Tetragonal Y2ZrO3 from first principles

Y2ZrO3 was derived from Y2ZrN3 (I4/mmm) by replacing N by O.

Method
Our DFT code relaxed the cell in r2SCAN, with our DFT code's soft PAW datasets, plane waves to 500 eV, Gaussian smearing of 0.1 eV. A copy was also relaxed with the hybrid HSE06 (our DFT code), PBEsol (our DFT code) and BEEF-vdW (VASP).

Computing times, on virtual CPUs of a shared AMD EPYC server
Method | k-points | One run
r2SCAN (our DFT code) | 11×11×11 | 34 s on 1 CPU
PBEsol (our DFT code) | 11×11×11 | 30 s on 1 CPU
BEEF-vdW (VASP) | 11×11×11 | not given
TPSS (VASP) | 11×11×11 | not given
HSE06 (our DFT code) | 9×9×9 | 26 s on 6 CPUs
One run is the wall time to compute the 6-atom cell from scratch, at fixed geometry with those k-points, plus any analysis of its bands, orbitals and charges, which differs between methods.

A machine-learned potential finds that this structure, once disturbed, distorts and gains at least 20 meV per atom. HSE06 tends to make a metal's bands too wide and its moments too large, so a GGA is often nearer to measurement. BEEF-vdW is a GGA with nonlocal correlation for dispersion forces, fitted with surface chemistry in mind. The density of states is a broadened average over interpolated bands, and can be 20% or more from the value at the Fermi level itself.

Properties
Property | r2SCAN | HSE06 | PBEsol | BEEF-vdW
Formation energy (eV/atom) | −2.835 | −2.664 | −2.767 | −2.661
Volume per atom (Å³) | 13.33 | 13.15 | 12.90 | 13.70
Bulk modulus (GPa) | n/a | 164 | 167 | n/a
Density of states at E_F (states/eV per atom) | 0.29 | 0.21 | 0.40 | 0.34
Shear modulus (GPa) | n/a | 46 | 61 | n/a
Debye temperature from elasticity (K) | n/a | 374 | 427 | n/a

It has no band gap in r2SCAN, and the states at the Fermi level are mainly Zr d and Y d. It has none in HSE06 either. With 14×14×14 k-points in place of 11×11×11, r2SCAN gives a density of states at E_F of 0.32 states/eV per atom. The machine-learned potential MACE-MPA-0 has no result, as it relaxes the crystal to another structure.

Stability
At 0 K, r2SCAN finds no imaginary vibration at the zone centre.

Structure
The crystal is tetragonal (I4/mmm). Its primitive cell in fractional coordinates:
a, b, c = 3.341, 3.341, 7.542 Å; α, β, γ = 102.8°, 77.2°, 90°
O 0.5 0.5 0
O 0.1752 0.8248 0.6496
O 0.8248 0.1752 0.3504
Y 0.3435 0.6565 0.3131
Y 0.6565 0.3435 0.6869
Zr 0 0 0